Relaxed structures: AgCu9

Films of AgCu9 with (101) faces were cut to different thicknesses. Each has the bulk's composition, and bare surfaces. Indices refer to the conventional cell of the ordered crystal (P4/mmm). On the cubic axes of the simpler crystal in which Cu and Ag aren't told apart, (101) is of the type {551}. The in-plane lattice was held at the bulk's, and all atoms relaxed.

The (101) surface of AgCu9 (P4/mmm), 5.1 Å film, relaxed in r2SCAN:
20
Lattice="18.0227 0 0 0 2.6005 0 0 0 17.6265" pbc="T T F"
Cu 10.476 0 6.357
Cu 1.737 1.3 6.941
Ag 8.191 1.3 6.97
Cu 14.012 0 7.071
Cu 5.447 1.3 7.47
Cu 17.773 0 7.637
Cu 12.029 1.3 7.751
Cu 3.416 0 8.182
Cu 15.699 1.3 8.319
Cu 9.95 0 8.691
Cu 6.947 0 8.935
Cu 1.199 1.3 9.307
Cu 13.481 0 9.445
Cu 4.868 1.3 9.876
Cu 17.147 0 9.989
Cu 11.45 1.3 10.156
Cu 2.886 0 10.555
Ag 8.706 1.3 10.656
Cu 15.16 1.3 10.685
Cu 6.421 0 11.269

The (101) surface of AgCu9 (P4/mmm), 5.1 Å film, relaxed in PBEsol:
20
Lattice="17.9395 0 0 0 2.588 0 0 0 17.6265" pbc="T T F"
Cu 10.415 0 6.358
Cu 1.739 1.294 6.955
Ag 8.15 1.294 6.951
Cu 13.916 0 7.087
Cu 5.467 1.294 7.469
Cu 17.694 0 7.645
Cu 11.94 1.294 7.772
Cu 3.43 0 8.173
Cu 15.616 1.294 8.314
Cu 9.846 0 8.685
Cu 6.974 0 8.941
Cu 1.203 1.294 9.313
Cu 13.389 0 9.454
Cu 4.88 1.294 9.854
Cu 17.065 0 9.982
Cu 11.353 1.294 10.157
Cu 2.903 0 10.54
Ag 8.669 1.294 10.675
Cu 15.081 1.294 10.671
Cu 6.405 0 11.269

The (101) surface of AgCu9 (P4/mmm), 7.7 Å film, relaxed in r2SCAN:
30
Lattice="18.0227 0 0 0 2.6005 0 0 0 20.1874" pbc="T T F"
Cu 10.786 0 6.675
Cu 1.519 1.3 6.681
Cu 4.949 1.3 7.142
Cu 14.225 0 7.159
Ag 8.531 1.3 7.267
Cu 17.626 0 7.555
Cu 12.336 1.3 8.049
Cu 3.08 0 8.055
Cu 6.496 0 8.525
Cu 15.769 1.3 8.554
Cu 10.395 0 9.075
Cu 1.145 1.3 9.095
Cu 13.846 0 9.609
Cu 4.603 1.3 9.613
Cu 17.272 0 10.094
Ag 8.261 1.3 10.094
Cu 2.677 0 10.579
Cu 11.919 1.3 10.574
Cu 6.127 0 11.112
Cu 15.377 1.3 11.093
Cu 0.753 1.3 11.633
Cu 10.027 0 11.663
Cu 13.443 0 12.132
Cu 4.187 1.3 12.139
Cu 16.919 0 12.633
Ag 7.991 1.3 12.921
Cu 2.298 0 13.028
Cu 11.573 1.3 13.046
Cu 5.737 0 13.512
Cu 15.003 1.3 13.506

The (101) surface of AgCu9 (P4/mmm), 7.7 Å film, relaxed in PBEsol:
30
Lattice="17.9395 0 0 0 2.588 0 0 0 20.1874" pbc="T T F"
Cu 10.744 0 6.677
Cu 1.515 1.294 6.691
Cu 4.937 1.294 7.148
Cu 14.144 0 7.171
Ag 8.52 1.294 7.3
Cu 17.54 0 7.562
Cu 3.072 0 8.063
Cu 12.267 1.294 8.07
Cu 6.491 0 8.52
Cu 15.689 1.294 8.562
Cu 10.327 0 9.076
Cu 1.141 1.294 9.096
Cu 13.772 0 9.618
Cu 4.602 1.294 9.61
Cu 17.193 0 10.094
Ag 8.223 1.294 10.094
Cu 2.674 0 10.57
Cu 11.844 1.294 10.578
Cu 6.119 0 11.112
Cu 15.305 1.294 11.091
Cu 0.758 1.294 11.626
Cu 9.955 0 11.667
Cu 13.374 0 12.124
Cu 4.179 1.294 12.117
Cu 16.845 0 12.625
Ag 7.927 1.294 12.888
Cu 2.302 0 13.017
Cu 11.509 1.294 13.04
Cu 5.702 0 13.51
Cu 14.931 1.294 13.497

The (101) surface of AgCu9 (P4/mmm), 10.2 Å film, relaxed in r2SCAN:
40
Lattice="18.0227 0 0 0 2.6005 0 0 0 22.7484" pbc="T T F"
Cu 10.807 0 6.679
Cu 1.507 1.3 6.699
Cu 4.896 1.3 7.113
Cu 14.235 0 7.167
Ag 8.541 1.3 7.211
Cu 17.616 0 7.567
Cu 3.061 0 8.078
Cu 12.35 1.3 8.063
Cu 6.474 0 8.452
Cu 15.765 1.3 8.567
Cu 10.416 0 9.073
Cu 1.135 1.3 9.115
Cu 13.85 0 9.627
Cu 4.613 1.3 9.601
Ag 8.248 1.3 10.004
Cu 17.254 0 10.11
Cu 2.697 0 10.605
Cu 11.923 1.3 10.605
Cu 6.118 0 11.114
Cu 15.369 1.3 11.131
Cu 10.029 0 11.635
Cu 0.778 1.3 11.617
Cu 13.45 0 12.143
Cu 4.224 1.3 12.143
Cu 16.916 0 12.639
Ag 7.9 1.3 12.744
Cu 2.297 0 13.121
Cu 11.534 1.3 13.148
Cu 15.012 1.3 13.634
Cu 5.731 0 13.676
Cu 0.382 1.3 14.182
Cu 9.674 0 14.297
Cu 13.086 0 14.671
Cu 3.797 1.3 14.686
Cu 16.554 0 15.181
Ag 7.606 1.3 15.537
Cu 1.912 0 15.582
Cu 11.251 1.3 15.636
Cu 14.64 1.3 16.05
Cu 5.341 0 16.07

The (101) surface of AgCu9 (P4/mmm), 10.2 Å film, relaxed in PBEsol:
40
Lattice="17.9395 0 0 0 2.588 0 0 0 22.7484" pbc="T T F"
Cu 10.762 0 6.679
Cu 1.505 1.294 6.719
Cu 4.883 1.294 7.128
Cu 14.157 0 7.18
Ag 8.529 1.294 7.256
Cu 17.533 0 7.585
Cu 3.055 0 8.098
Cu 12.281 1.294 8.081
Cu 6.467 0 8.457
Cu 15.684 1.294 8.58
Cu 10.344 0 9.071
Cu 1.135 1.294 9.128
Cu 13.776 0 9.636
Cu 4.61 1.294 9.608
Ag 8.207 1.294 10.016
Cu 17.174 0 10.115
Cu 2.698 0 10.61
Cu 11.851 1.294 10.604
Cu 6.107 0 11.117
Cu 15.292 1.294 11.132
Cu 9.966 0 11.631
Cu 0.781 1.294 11.617
Cu 13.374 0 12.138
Cu 4.222 1.294 12.145
Cu 16.838 0 12.633
Ag 7.866 1.294 12.733
Cu 2.297 0 13.113
Cu 11.463 1.294 13.14
Cu 14.938 1.294 13.621
Cu 5.728 0 13.678
Cu 0.388 1.294 14.169
Cu 9.605 0 14.292
Cu 13.018 0 14.651
Cu 3.792 1.294 14.667
Cu 16.479 0 15.164
Ag 7.544 1.294 15.492
Cu 1.915 0 15.568
Cu 11.19 1.294 15.62
Cu 14.567 1.294 16.03
Cu 5.31 0 16.069
